Monoclinic RhCu2Ag from first principles

This crystal was derived from CoCu3 (Cmmm; itself made from Cu by substitution) by replacing Co by Rh, then replacing 33.3% of the Cu by Ag in an ordered pattern.

How was it computed?
VASP relaxed the cell in PBEsol, with PBE PAW potentials (Cu, Rh_pv, Ag), a 500 eV cutoff, Gaussian smearing of 0.1 eV. A copy was also relaxed with the machine-learned potential PET-OMat-S.

Computing times, on virtual CPUs of a shared server
Method | k-points | One run
PBEsol (VASP) | 9×9×14 | 2.2 min on 2 CPUs
revTPSS (VASP) | 9×9×14 | 6.2 min on 4 CPUs
PET-OMat-S | n/a | under 1 s on 1 CPU
One run is the wall time to compute the 4-atom cell from scratch, at fixed geometry with those k-points, plus any analysis of its bands, orbitals and charges, which differs between methods.

The density of states is a broadened average over interpolated bands, and can be 20% or more from the value at the Fermi level itself. The k-mesh alone can make changes of about 3% in the density of states, so its trend here is hardly resolved.

What does the calculation predict?
Property | PBEsol | PET-OMat-S
Formation energy (eV/atom) | 0.163 | 0.157
Volume per atom (Å³) | 13.36 | 14.01
Bulk modulus (GPa) | n/a | 146
Density of states within 0.4 eV of E_F (states/eV per atom) | 0.68 | n/a
Shear modulus (GPa) | n/a | 48
Debye temperature from elasticity (K) | n/a | 304

It has no band gap in PBEsol, and the states at the Fermi level are mainly Rh d.

What is known of its stability?
At 0 K, local-orbital PBEsol in the program SIESTA finds no imaginary vibration at the zone centre. In PBEsol it is unstable against its elements.

Where are the atoms?
The crystal is monoclinic (P2/m). Its primitive cell in extended XYZ format, in Å:
4
Lattice="-4.7243 0.067 0 1.5249 -4.2829 0 0 0 2.6544" pbc="T T T"
Rh -1.6 -2.108 1.327
Ag 0.762 -2.141 0
Cu 0 0 1.327
Cu -2.362 0.034 0